Relaxed structures: Pt9Pd2Zn

One point defect at a time was put into Pt9Pd2Zn: Zn vacancy; Pt vacancy (site 3 of 4). The perfect cell has 48 atoms. Its lattice was held, and the atoms relaxed.

Pt9Pd2Zn (P4/mmm), relaxed in r2SCAN:
{"group": "P4/mmm", "cell": {"a": 3.903, "c": 11.835}, "sites": [["Pd", "2g", 0, 0, 0.3328], ["Pt", "1c", 0.5, 0.5, 0], ["Pt", "2e", 0, 0.5, 0.5], ["Pt", "2h", 0.5, 0.5, 0.3303], ["Pt", "4i", 0, 0.5, 0.1625], ["Zn", "1a", 0, 0, 0]]}

Pt9Pd2Zn (P4/mmm), relaxed in PBEsol:
{"group": "P4/mmm", "cell": {"a": 3.884, "c": 11.742}, "sites": [["Pd", "2g", 0, 0, 0.3331], ["Pt", "1c", 0.5, 0.5, 0], ["Pt", "2e", 0, 0.5, 0.5], ["Pt", "2h", 0.5, 0.5, 0.3307], ["Pt", "4i", 0, 0.5, 0.1631], ["Zn", "1a", 0, 0, 0]]}

A neutral Zn vacancy in Pt9Pd2Zn (P4/mmm), 48-atom cell, relaxed in r2SCAN:
{"group": "I4/mmm", "cell": {"a": 7.806, "c": 23.67}, "sites": [["Pd", "4e", 0, 0, 0.166], ["Pd", "4e", 0, 0, 0.3341], ["Pd", "8g", 0, 0.5, 0.1659], ["Pt", "8h", 0.2462, 0.2462, 0], ["Pt", "16m", 0.2498, 0.2498, 0.1647], ["Pt", "16n", 0, 0.2466, 0.0802], ["Pt", "16n", 0, 0.25, 0.25], ["Pt", "16n", 0, 0.2513, 0.4194], ["Zn", "2b", 0, 0, 0.5], ["Zn", "4c", 0, 0.5, 0]]}

A neutral Zn vacancy in Pt9Pd2Zn (P4/mmm), 48-atom cell, relaxed in PBEsol:
{"group": "I4/mmm", "cell": {"a": 7.768, "c": 23.483}, "sites": [["Pd", "4e", 0, 0, 0.1661], ["Pd", "4e", 0, 0, 0.3339], ["Pd", "8g", 0, 0.5, 0.166], ["Pt", "8h", 0.2462, 0.2462, 0], ["Pt", "16m", 0.2498, 0.2498, 0.165], ["Pt", "16n", 0, 0.2467, 0.0805], ["Pt", "16n", 0, 0.2501, 0.25], ["Pt", "16n", 0, 0.2512, 0.4191], ["Zn", "2b", 0, 0, 0.5], ["Zn", "4c", 0, 0.5, 0]]}

A neutral Pt vacancy (site 3 of 4) in Pt9Pd2Zn (P4/mmm), 48-atom cell, relaxed in r2SCAN:
{"group": "I4mm", "cell": {"a": 7.806, "c": 23.67}, "sites": [["Pd", "8c", 0.2409, 0.2409, 0.4166], ["Pd", "8c", 0.2494, 0.2494, 0.0825], ["Pt", "2a", 0, 0, 0.0845], ["Pt", "2a", 0, 0, 0.2507], ["Pt", "2a", 0, 0, 0.5847], ["Pt", "2a", 0, 0, 0.7508], ["Pt", "2a", 0, 0, 0.916], ["Pt", "4b", 0, 0.5, 0.0851], ["Pt", "4b", 0, 0.5, 0.2501], ["Pt", "4b", 0, 0.5, 0.4148], ["Pt", "8d", 0, 0.2449, 0.4992], ["Pt", "8d", 0, 0.2471, 0.3319], ["Pt", "8d", 0, 0.2496, 0.6685], ["Pt", "8d", 0, 0.2501, 0.169], ["Pt", "8d", 0, 0.2507, 0.8327], ["Pt", "8d", 0, 0.2524, 0.9986], ["Zn", "8c", 0.2488, 0.2488, 0.7504]]}

A neutral Pt vacancy (site 3 of 4) in Pt9Pd2Zn (P4/mmm), 48-atom cell, relaxed in PBEsol:
{"group": "I4mm", "cell": {"a": 7.768, "c": 23.483}, "sites": [["Pd", "8c", 0.2422, 0.2422, 0.4167], ["Pd", "8c", 0.2497, 0.2497, 0.0825], ["Pt", "2a", 0, 0, 0.0843], ["Pt", "2a", 0, 0, 0.2508], ["Pt", "2a", 0, 0, 0.5843], ["Pt", "2a", 0, 0, 0.7506], ["Pt", "2a", 0, 0, 0.916], ["Pt", "4b", 0, 0.5, 0.0848], ["Pt", "4b", 0, 0.5, 0.2502], ["Pt", "4b", 0, 0.5, 0.4151], ["Pt", "8d", 0, 0.2454, 0.499], ["Pt", "8d", 0, 0.2471, 0.3324], ["Pt", "8d", 0, 0.2497, 0.6682], ["Pt", "8d", 0, 0.25, 0.1687], ["Pt", "8d", 0, 0.2507, 0.8328], ["Pt", "8d", 0, 0.2519, 0.9988], ["Zn", "8c", 0.2491, 0.2491, 0.7504]]}
